PdNi6Au2In3 (P3m1)

PdNi6Au2In3 was derived from PdNi6Cu2In3 (P3m1; itself made from Ni2In by substitution) by replacing Cu by Au.

We optimised the atoms and lattice with plane-wave PBEsol in VASP, keeping the symmetry. We then ran r2SCAN (VASP) and MS1 (VASP) on the result. For comparison we relaxed it with the machine-learned potential PET-OMat-S.

Computing times, on virtual CPUs of a shared Intel Xeon server
Method | k-points | One run
PBEsol (VASP) | 9×9×3 | 2.3 min on 4 CPUs
r2SCAN (VASP) | 9×9×3 | 15 min on 2 CPUs
MS1 (VASP) | 9×9×3 | 16 min on 2 CPUs
PET-OMat-S | n/a | under 1 s on 1 CPU
One run is the wall time to compute the 12-atom cell from scratch, at fixed geometry with those k-points, plus any analysis of its bands, orbitals and charges, which differs between methods.

A machine-learned potential finds that this structure, once disturbed, distorts and gains at least 41 meV per atom. The properties listed below are for a state with no moment on Ni. MS1 is a meta-GGA “made simple”, with one fitted parameter. The density of states is a broadened average over interpolated bands, and can be 20% or more from the value at the Fermi level itself.

Property | Method and value
Formation energy (eV/atom) | PBEsol gives −0.014, PET-OMat-S gives 0.004
Volume per atom (Å³) | PBEsol gives 14.29, PET-OMat-S gives 14.96
Density of states within 0.4 eV of E_F (states/eV per atom) | PBEsol gives 0.88, r2SCAN gives 0.79, MS1 gives 0.80

It has no band gap in PBEsol, and the states at the Fermi level are mainly Ni d.

At 0 K, PET-OMat-S finds it unstable against strain.

Trigonal, P3m1 (No. 156), with a = 4.250 Å, c = 10.964 Å
Ni 1b (1/3, 2/3, 0.2418), 1b (1/3, 2/3, 0.0222), 1a (0, 0, 0.3250), 1c (2/3, 1/3, 0.1706), 1b (1/3, 2/3, 0.7528), 1b (1/3, 2/3, 0.4732)
Au 1a (0, 0, 0.8344), 1c (2/3, 1/3, 0.6768)
Pd 1a (0, 0, 0.0977)
In 1c (2/3, 1/3, 0.3934), 1a (0, 0, 0.5692), 1c (2/3, 1/3, 0.9428)